Orthorhombic PdNiSn2 from first principles

This crystal was modelled from PdNiGe2 (Pmn21; itself made from NiGe by substitution) by replacing Ge by Sn.

We optimised the atoms and lattice with plane-wave LDA in GPAW, keeping the symmetry. For comparison we relaxed it with the machine-learned potential MACE-MPA-0.

Computing times, on virtual CPUs of a shared server
Method | k-points | One run
LDA (GPAW) | 11×7×7 | 3.4 min on 8 CPUs
LAK (VASP) | 11×7×7 | not given
MACE-MPA-0 | n/a | under 1 s on 1 CPU
One run is the wall time to compute the 8-atom cell from scratch, at fixed geometry with those k-points, plus any analysis of its bands, orbitals and charges, which differs between methods.

The density of states is a broadened average over interpolated bands, and can be 20% or more from the value at the Fermi level itself. The properties listed below are for a state with no moment on Ni.

data_PdNiSn2
_symmetry_space_group_name_H-M 'Pmn21'
_symmetry_Int_Tables_number 31
_cell_length_a 3.803
_cell_length_b 5.914
_cell_length_c 6.114
_cell_angle_alpha 90
_cell_angle_beta 90
_cell_angle_gamma 90
loop_
_atom_site_label
_atom_site_fract_x
_atom_site_fract_y
_atom_site_fract_z
Ni1 0 0.2554 0.6875
Sn1 0 0.9322 0.4011
Sn2 0 0.4503 0.0979
Pd1 0 0.7665 0.8135

Property | LDA | MACE-MPA-0
Formation energy (eV/atom) | −0.395 | −0.334
Volume per atom (Å³) | 17.19 | 18.62
Bulk modulus (GPa) | n/a | 85
Density of states at E_F (states/eV per atom) | 0.26 | n/a

It has no band gap in LDA.

At 0 K, MACE-MPA-0 finds no imaginary vibration in a supercell of 64 atoms.